Relaxed structures: Zn2SSe

Hydrostatic pressure was applied to Zn2SSe. The atoms and the lattice relaxed at each pressure.

Zn2SSe (P-4m2), relaxed in LDA (our DFT code):
{"group": "P-4m2", "cell": {"a": 3.842, "c": 10.85}, "sites": [["S", "2g", 0, 0.5, 0.8818], ["Se", "2g", 0, 0.5, 0.3683], ["Zn", "1a", 0, 0, 0], ["Zn", "1d", 0, 0, 0.5], ["Zn", "2f", 0.5, 0.5, 0.2363]]}

Zn2SSe (P-4m2), relaxed in SCAN (VASP):
{"group": "P-4m2", "cell": {"a": 3.892, "c": 11.038}, "sites": [["S", "2g", 0, 0.5, 0.8814], ["Se", "2g", 0, 0.5, 0.3687], ["Zn", "1a", 0, 0, 0], ["Zn", "1d", 0, 0, 0.5], ["Zn", "2f", 0.5, 0.5, 0.2374]]}

Zn2SSe (P-4m2), relaxed in TM (VASP):
{"group": "P-4m2", "cell": {"a": 3.884, "c": 11.012}, "sites": [["S", "2g", 0, 0.5, 0.882], ["Se", "2g", 0, 0.5, 0.3682], ["Zn", "1a", 0, 0, 0], ["Zn", "1d", 0, 0, 0.5], ["Zn", "2f", 0.5, 0.5, 0.236]]}

Zn2SSe (P-4m2), at 1.5 GPa, relaxed in HSE06 (our DFT code):
{"group": "P-4m2", "cell": {"a": 3.908, "c": 11.034}, "sites": [["S", "2g", 0, 0.5, 0.8816], ["Se", "2g", 0, 0.5, 0.3685], ["Zn", "1a", 0, 0, 0], ["Zn", "1d", 0, 0, 0.5], ["Zn", "2f", 0.5, 0.5, 0.2368]]}

Zn2SSe (P-4m2), at 1.5 GPa, relaxed in PBEsol (VASP):
{"group": "P-4m2", "cell": {"a": 3.864, "c": 10.913}, "sites": [["S", "2g", 0, 0.5, 0.8819], ["Se", "2g", 0, 0.5, 0.3682], ["Zn", "1a", 0, 0, 0], ["Zn", "1d", 0, 0, 0.5], ["Zn", "2f", 0.5, 0.5, 0.236]]}

Zn2SSe (P-4m2), at 1.5 GPa, relaxed in r2SCAN (our DFT code):
{"group": "P-4m2", "cell": {"a": 3.885, "c": 10.965}, "sites": [["S", "2g", 0, 0.5, 0.8817], ["Se", "2g", 0, 0.5, 0.3684], ["Zn", "1a", 0, 0, 0], ["Zn", "1d", 0, 0, 0.5], ["Zn", "2f", 0.5, 0.5, 0.2365]]}

Zn2SSe (P-4m2), at 1.5 GPa, relaxed in LDA (our DFT code):
{"group": "P-4m2", "cell": {"a": 3.819, "c": 10.783}, "sites": [["S", "2g", 0, 0.5, 0.8818], ["Se", "2g", 0, 0.5, 0.3683], ["Zn", "1a", 0, 0, 0], ["Zn", "1d", 0, 0, 0.5], ["Zn", "2f", 0.5, 0.5, 0.2362]]}

Zn2SSe (P-4m2), at 1.5 GPa, relaxed in TM (VASP):
{"group": "P-4m2", "cell": {"a": 3.861, "c": 10.943}, "sites": [["S", "2g", 0, 0.5, 0.8814], ["Se", "2g", 0, 0.5, 0.3687], ["Zn", "1a", 0, 0, 0], ["Zn", "1d", 0, 0, 0.5], ["Zn", "2f", 0.5, 0.5, 0.2374]]}

Zn2SSe (P-4m2), at 3 GPa, relaxed in HSE06 (our DFT code):
{"group": "P-4m2", "cell": {"a": 3.883, "c": 10.962}, "sites": [["S", "2g", 0, 0.5, 0.8816], ["Se", "2g", 0, 0.5, 0.3685], ["Zn", "1a", 0, 0, 0], ["Zn", "1d", 0, 0, 0.5], ["Zn", "2f", 0.5, 0.5, 0.2367]]}

Zn2SSe (P-4m2), at 3 GPa, relaxed in PBEsol (VASP):
{"group": "P-4m2", "cell": {"a": 3.84, "c": 10.845}, "sites": [["S", "2g", 0, 0.5, 0.8819], ["Se", "2g", 0, 0.5, 0.3682], ["Zn", "1a", 0, 0, 0], ["Zn", "1d", 0, 0, 0.5], ["Zn", "2f", 0.5, 0.5, 0.2361]]}

Zn2SSe (P-4m2), at 3 GPa, relaxed in r2SCAN (our DFT code):
{"group": "P-4m2", "cell": {"a": 3.861, "c": 10.896}, "sites": [["S", "2g", 0, 0.5, 0.8817], ["Se", "2g", 0, 0.5, 0.3684], ["Zn", "1a", 0, 0, 0], ["Zn", "1d", 0, 0, 0.5], ["Zn", "2f", 0.5, 0.5, 0.2364]]}

Zn2SSe (P-4m2), at 3 GPa, relaxed in LDA (our DFT code):
{"group": "P-4m2", "cell": {"a": 3.798, "c": 10.721}, "sites": [["S", "2g", 0, 0.5, 0.8818], ["Se", "2g", 0, 0.5, 0.3683], ["Zn", "1a", 0, 0, 0], ["Zn", "1d", 0, 0, 0.5], ["Zn", "2f", 0.5, 0.5, 0.2361]]}

Zn2SSe (P-4m2), at 3 GPa, relaxed in SCAN (VASP):
{"group": "P-4m2", "cell": {"a": 3.85, "c": 10.858}, "sites": [["S", "2g", 0, 0.5, 0.8817], ["Se", "2g", 0, 0.5, 0.3684], ["Zn", "1a", 0, 0, 0], ["Zn", "1d", 0, 0, 0.5], ["Zn", "2f", 0.5, 0.5, 0.2365]]}

Zn2SSe (P-4m2), at 3 GPa, relaxed in TM (VASP):
{"group": "P-4m2", "cell": {"a": 3.84, "c": 10.863}, "sites": [["S", "2g", 0, 0.5, 0.8815], ["Se", "2g", 0, 0.5, 0.3686], ["Zn", "1a", 0, 0, 0], ["Zn", "1d", 0, 0, 0.5], ["Zn", "2f", 0.5, 0.5, 0.237]]}

Zn2SSe (P-4m2), at 4.5 GPa, relaxed in HSE06 (our DFT code):
{"group": "P-4m2", "cell": {"a": 3.861, "c": 10.895}, "sites": [["S", "2g", 0, 0.5, 0.8817], ["Se", "2g", 0, 0.5, 0.3684], ["Zn", "1a", 0, 0, 0], ["Zn", "1d", 0, 0, 0.5], ["Zn", "2f", 0.5, 0.5, 0.2366]]}

Zn2SSe (P-4m2), at 4.5 GPa, relaxed in PBEsol (VASP):
{"group": "P-4m2", "cell": {"a": 3.818, "c": 10.783}, "sites": [["S", "2g", 0, 0.5, 0.8819], ["Se", "2g", 0, 0.5, 0.3682], ["Zn", "1a", 0, 0, 0], ["Zn", "1d", 0, 0, 0.5], ["Zn", "2f", 0.5, 0.5, 0.2359]]}

Zn2SSe (P-4m2), at 4.5 GPa, relaxed in r2SCAN (our DFT code):
{"group": "P-4m2", "cell": {"a": 3.839, "c": 10.832}, "sites": [["S", "2g", 0, 0.5, 0.8818], ["Se", "2g", 0, 0.5, 0.3683], ["Zn", "1a", 0, 0, 0], ["Zn", "1d", 0, 0, 0.5], ["Zn", "2f", 0.5, 0.5, 0.2363]]}

Zn2SSe (P-4m2), at 4.5 GPa, relaxed in LDA (our DFT code):
{"group": "P-4m2", "cell": {"a": 3.778, "c": 10.663}, "sites": [["S", "2g", 0, 0.5, 0.8818], ["Se", "2g", 0, 0.5, 0.3683], ["Zn", "1a", 0, 0, 0], ["Zn", "1d", 0, 0, 0.5], ["Zn", "2f", 0.5, 0.5, 0.236]]}

Zn2SSe (P-4m2), at 4.5 GPa, relaxed in SCAN (VASP):
{"group": "P-4m2", "cell": {"a": 3.827, "c": 10.806}, "sites": [["S", "2g", 0, 0.5, 0.8816], ["Se", "2g", 0, 0.5, 0.3686], ["Zn", "1a", 0, 0, 0], ["Zn", "1d", 0, 0, 0.5], ["Zn", "2f", 0.5, 0.5, 0.2368]]}
